Relaxed structures: CaSi2

In CaSi2, every Ca atom was replaced by Sr or Cd. Each began in the structure of CaSi2, and the atoms and the lattice relaxed within its symmetry.

SrSi2 (R-3m), relaxed in r2SCAN (GPAW):
{"group": "R-3m", "cell": {"a": 3.926, "c": 16.844}, "sites": [["Si", "6c", 0, 0, 0.1945], ["Sr", "3a", 0, 0, 0]]}

CdSi2 (R-3m), unstable to distortion according to a learned potential, relaxed in PBEsol (VASP):
{"group": "R-3m", "cell": {"a": 3.733, "c": 14.886}, "sites": [["Cd", "3a", 0, 0, 0], ["Si", "6c", 0, 0, 0.1997]]}

SrSi2 (R-3m), held on the lattice of CaSi2, relaxed in PBEsol (VASP):
{"group": "R-3m", "cell": {"a": 3.811, "c": 15.683}, "sites": [["Si", "6c", 0, 0, 0.1964], ["Sr", "3a", 0, 0, 0]]}
